Relaxed structures: TiRh3

In TiRh3, a fraction x of the Rh atoms was replaced by Zn. Every composition used one cell of 8 atoms with 6 of these sites, and the atoms and the lattice relaxed.

TiZnRh2 (P4/mmm), relaxed in PBEsol (VASP):
{"group": "P4/mmm", "cell": {"a": 4.098, "c": 3.238}, "sites": [["Rh", "2e", 0, 0.5, 0.5], ["Ti", "1a", 0, 0, 0], ["Zn", "1c", 0.5, 0.5, 0]]}

TiZnRh2 (P4/mmm), relaxed in PBE (SIESTA):
{"group": "P4/mmm", "cell": {"a": 4.159, "c": 3.276}, "sites": [["Rh", "2e", 0, 0.5, 0.5], ["Ti", "1a", 0, 0, 0], ["Zn", "1c", 0.5, 0.5, 0]]}

Ti2Zn3Rh3 (Fmmm), relaxed in PBE (SIESTA):
{"group": "Fmmm", "cell": {"a": 6.51, "b": 8.27, "c": 8.546}, "sites": [["Rh", "4a", 0, 0, 0], ["Rh", "8c", 0, 0.25, 0.25], ["Ti", "8d", 0.25, 0, 0.25], ["Zn", "4b", 0, 0, 0.5], ["Zn", "8e", 0.25, 0.25, 0]]}

Ti2Zn5Rh (I4/mmm), relaxed in PBE (SIESTA):
{"group": "I4/mmm", "cell": {"a": 5.366, "c": 8.116}, "sites": [["Rh", "2a", 0, 0, 0], ["Ti", "4c", 0, 0.5, 0], ["Zn", "2b", 0, 0, 0.5], ["Zn", "8f", 0.25, 0.25, 0.25]]}

TiZn3 (Pm-3m), relaxed in PBE (SIESTA):
{"group": "Pm-3m", "cell": {"a": 3.889}, "sites": [["Ti", "1a", 0, 0, 0], ["Zn", "3c", 0, 0.5, 0.5]]}
